Ca2LaNbO6 (P21/c)

Ca2LaNbO6 was built from Ca2LaSbO6 (P21/c) by replacing Sb by Nb.

r2SCAN: meta-GGA DFT (VASP), gave the structure
HSE06: hybrid DFT (VASP), at the r2SCAN geometry
PBEsol: plane-wave DFT (VASP), relaxed for itself

Computing times, on virtual CPUs of a shared Intel Xeon server
Method | k-points | One run
r2SCAN (VASP) | 5×4×3 | not given
r2SCAN (GPAW) | 5×4×3 | 29 min on 8 CPUs
PBEsol (VASP) | 5×4×3 | not given
HSE06 (VASP) | 3×2×2 | not given
One run is the wall time to compute the 20-atom cell from scratch, at fixed geometry with those k-points, plus any analysis of its bands, orbitals and charges, which differs between methods.

The crystal is monoclinic (P21/c). Its primitive cell in extended XYZ format, in Å:
20
Lattice="5.6534 0 -0.047 0 5.9991 0 -5.6519 0 8.2891" pbc="T T T"
O -3.519 3.451 6.433
O 3.521 2.548 1.809
O 0.695 0.451 5.954
O -0.693 5.548 2.288
O -1.661 1.005 4.509
O 1.663 4.994 3.733
O -1.163 4.004 7.878
O 1.165 1.995 0.364
O -0.925 4.344 4.831
O 0.926 1.656 3.411
O -1.9 1.344 7.556
O 1.901 4.655 0.686
Ca 0.067 3.304 1.934
Ca -0.066 2.695 6.308
Ca 2.76 0.304 2.163
Ca -2.759 5.695 6.079
Nb 2.827 3 -0.023
Nb 0.001 0 4.121
La -2.826 3 4.145
La 0 0 0

Property | Method and value
Band gap (eV) | r2SCAN gives 3.79, HSE06 gives 4.83, PBEsol gives 3.34
Formation energy (eV/atom) | r2SCAN gives −3.353, PBEsol gives −3.151
Volume per atom (Å³) | r2SCAN gives 13.98, PBEsol gives 13.73
Harmonic-mean electron mass (m_e) | r2SCAN gives 1.173, PBEsol gives 1.116
Harmonic-mean hole mass (m_e) | r2SCAN gives 3.16

In r2SCAN the gap is indirect; the valence edge is mainly O p; the conduction edge is mainly Nb d.

At 0 K, the machine-learned potential MACE-MPA-0 finds it unstable, with imaginary vibration at the zone centre (down to 60i cm⁻¹).